Relaxed structures: Ta2NbVO10

One point defect at a time was put into Ta2NbVO10: O vacancy (site 4 of 6); Nb-on-Ta antisite (site 1 of 2). The perfect cell has 28 atoms. Its lattice was held, and the atoms relaxed.

Ta2NbVO10 (Amm2), relaxed in r2SCAN+D3(BJ)-ATM:
{"group": "Amm2", "cell": {"a": 6.988, "b": 7.018, "c": 9.214}, "sites": [["Nb", "2a", 0, 0, 0.1975], ["O", "2a", 0, 0, 0.9848], ["O", "2b", 0.5, 0, 0.5059], ["O", "4c", 0.211, 0, 0.7036], ["O", "4c", 0.2853, 0, 0.1799], ["O", "4d", 0, 0.2209, 0.3031], ["O", "4e", 0.5, 0.2206, 0.8177], ["Ta", "2b", 0.5, 0, 0.2958], ["Ta", "2b", 0.5, 0, 0.7088], ["V", "2a", 0, 0, 0.7985]]}

A neutral O vacancy (site 4 of 6) in Ta2NbVO10 (Amm2), 28-atom cell, spin-polarized, relaxed in PBEsol:
27
Lattice="0 -7.0289 0 7.0055 3.5145 4.6291 -7.0055 3.5145 4.6291" pbc="T T T"
O 1.998 0 1.357
Nb -0.077 0 1.616
O -1.797 -3.514 1.697
O -2.083 0 1.881
O 1.575 -3.514 2.041
Ta 3.503 0 2.366
Ta -3.503 -3.514 2.467
O -0.045 -1.6 2.508
O -0.045 1.6 2.508
V -0.061 -3.514 2.609
Ta -3.503 0 3.037
O 3.503 -1.762 3.121
O 3.503 1.762 3.121
O -3.503 -1.95 3.447
O -3.503 1.95 3.447
O 0.094 -3.514 4.353
O -3.503 0 5.017
O -1.998 3.514 5.986
Nb 0.077 3.514 6.245
O 1.797 0 6.326
O 2.083 3.514 6.51
O -1.575 0 6.67
Ta -3.503 0 6.847
O 0.045 1.914 7.137
O 0.045 5.115 7.137
V 0.061 0 7.238
O -0.094 0 8.982

A neutral O vacancy (site 4 of 6) in Ta2NbVO10 (Amm2), 28-atom cell, spin-polarized, relaxed in r2SCAN:
27
Lattice="0 -7.0324 0 7.0031 3.5162 4.6229 -7.0031 3.5162 4.6229" pbc="T T T"
O 2.023 0 1.348
O -1.8 -3.516 1.676
Nb -0.071 0 1.651
O -2.082 0 1.844
O 1.563 -3.516 1.971
Ta -3.502 -3.516 2.443
Ta 3.502 0 2.374
V -0.041 -3.516 2.627
O -0.013 -1.562 2.578
O -0.013 1.562 2.578
Ta -3.502 0 3.004
O 3.502 -1.786 3.101
O 3.502 1.786 3.101
O -3.502 -1.944 3.413
O -3.502 1.944 3.413
O 0.055 -3.516 4.362
O -3.502 0 4.983
O -2.023 3.516 5.971
O 1.8 0 6.298
Nb 0.071 3.516 6.274
O 2.082 3.516 6.467
O -1.563 0 6.593
Ta -3.502 0 6.809
O 0.013 1.954 7.201
O 0.013 5.078 7.201
V 0.041 0 7.25
O -0.055 0 8.985

A neutral O vacancy (site 4 of 6) in Ta2NbVO10 (Amm2), 28-atom cell, spin-polarized, relaxed in r2SCAN+D3(BJ)-ATM:
27
Lattice="0 -7.0179 0 6.9879 3.5089 4.6071 -6.9879 3.5089 4.6071" pbc="T T T"
O 2.021 0 1.355
O -1.794 -3.509 1.645
Nb -0.07 0 1.65
O -2.079 0 1.823
O 1.558 -3.509 1.956
Ta -3.494 -3.509 2.415
Ta 3.494 0 2.387
V -0.045 -3.509 2.614
O -0.017 -1.559 2.581
O -0.017 1.559 2.581
Ta -3.494 0 2.988
O 3.494 -1.788 3.111
O 3.494 1.788 3.111
O -3.494 -1.944 3.395
O -3.494 1.944 3.395
O 0.046 -3.509 4.347
O -3.494 0 4.964
O -2.021 3.509 5.962
O 1.794 0 6.252
Nb 0.07 3.509 6.257
O 2.079 3.509 6.43
O -1.558 0 6.563
Ta -3.494 0 6.792
V 0.045 0 7.221
O 0.017 1.95 7.188
O 0.017 5.068 7.188
O -0.046 0 8.954

A neutral Nb-on-Ta antisite (site 1 of 2) in Ta2NbVO10 (Amm2), 28-atom cell, relaxed in HSE06:
28
Lattice="0 -7.0415 0 7.0042 3.5207 4.6085 -7.0042 3.5207 4.6085" pbc="T T T"
O -1.993 0 1.685
O 2.002 0 1.673
Nb 0.007 0 1.818
O -1.457 -3.521 1.914
O 1.479 -3.521 1.906
Ta -3.502 0 2.727
Ta 3.502 0 2.728
V 0.005 -3.521 2.758
O 0.011 -1.544 2.768
O 0.011 1.544 2.768
O -3.502 -1.976 2.892
O 3.502 -1.965 2.907
O -3.502 1.976 2.892
O 3.502 1.965 2.907
O -0.002 -3.521 4.459
O -3.502 0 4.66
O 3.502 0 4.677
O -2.002 3.521 6.281
O 1.993 3.521 6.294
Nb -0.007 3.521 6.426
Ta -3.502 0 6.533
O -1.479 0 6.515
O 1.457 0 6.522
Nb 3.502 0 6.53
V -0.005 0 7.366
O -0.011 1.976 7.377
O -0.011 5.065 7.377
O 0.002 0 9.068

A neutral Nb-on-Ta antisite (site 1 of 2) in Ta2NbVO10 (Amm2), 28-atom cell, relaxed in PBEsol:
28
Lattice="0 -7.0289 0 7.0055 3.5145 4.6291 -7.0055 3.5145 4.6291" pbc="T T T"
O -1.99 0 1.692
O 1.997 0 1.682
Nb 0.005 0 1.818
O -1.475 -3.514 1.908
O 1.492 -3.514 1.902
Ta -3.503 0 2.745
Ta 3.503 0 2.746
V 0.004 -3.514 2.768
O 0.008 -1.561 2.78
O 0.008 1.561 2.78
O -3.503 -1.969 2.922
O 3.503 -1.961 2.931
O -3.503 1.969 2.922
O 3.503 1.961 2.931
O -0.003 -3.514 4.494
O -3.503 0 4.678
O 3.503 0 4.689
O -1.997 3.514 6.311
O 1.99 3.514 6.321
Nb -0.005 3.514 6.447
O -1.492 0 6.531
O 1.475 0 6.537
Ta -3.503 0 6.557
Nb 3.503 0 6.556
V -0.004 0 7.397
O -0.008 1.954 7.409
O -0.008 5.075 7.409
O 0.003 0 9.123

A neutral Nb-on-Ta antisite (site 1 of 2) in Ta2NbVO10 (Amm2), 28-atom cell, relaxed in r2SCAN:
28
Lattice="0 -7.0324 0 7.0031 3.5162 4.6229 -7.0031 3.5162 4.6229" pbc="T T T"
O -1.996 0 1.683
O 2.003 0 1.67
Nb 0.006 0 1.821
O -1.462 -3.516 1.891
O 1.484 -3.516 1.887
Ta -3.502 0 2.741
Ta 3.502 0 2.739
V 0.006 -3.516 2.761
O 0.009 -1.552 2.792
O 0.009 1.552 2.792
O -3.502 -1.973 2.925
O 3.502 -1.965 2.929
O -3.502 1.973 2.925
O 3.502 1.965 2.929
O -0.001 -3.516 4.483
O -3.502 0 4.675
O 3.502 0 4.684
O -2.003 3.516 6.293
O 1.996 3.516 6.306
Nb -0.006 3.516 6.444
O -1.484 0 6.51
O 1.462 0 6.514
Ta -3.502 0 6.551
Nb 3.502 0 6.551
V -0.006 0 7.384
O -0.009 1.964 7.415
O -0.009 5.068 7.415
O 0.001 0 9.106

A neutral Nb-on-Ta antisite (site 1 of 2) in Ta2NbVO10 (Amm2), 28-atom cell, relaxed in r2SCAN+D3(BJ)-ATM:
28
Lattice="0 -7.0179 0 6.9879 3.5089 4.6071 -6.9879 3.5089 4.6071" pbc="T T T"
O -1.993 0 1.665
O 1.999 0 1.653
Nb 0.006 0 1.819
O -1.458 -3.509 1.873
O 1.479 -3.509 1.869
V 0.006 -3.509 2.75
Ta -3.494 0 2.727
Ta 3.494 0 2.726
O 0.01 -1.548 2.794
O 0.01 1.548 2.794
O -3.494 -1.969 2.926
O 3.494 -1.961 2.93
O -3.494 1.969 2.926
O 3.494 1.961 2.93
O -0.002 -3.509 4.47
O -3.494 0 4.659
O 3.494 0 4.668
O -1.999 3.509 6.26
O 1.993 3.509 6.272
Nb -0.006 3.509 6.426
Ta -3.494 0 6.532
O -1.479 0 6.476
O 1.458 0 6.48
Nb 3.494 0 6.531
V -0.006 0 7.357
O -0.01 1.961 7.401
O -0.01 5.057 7.401
O 0.002 0 9.077
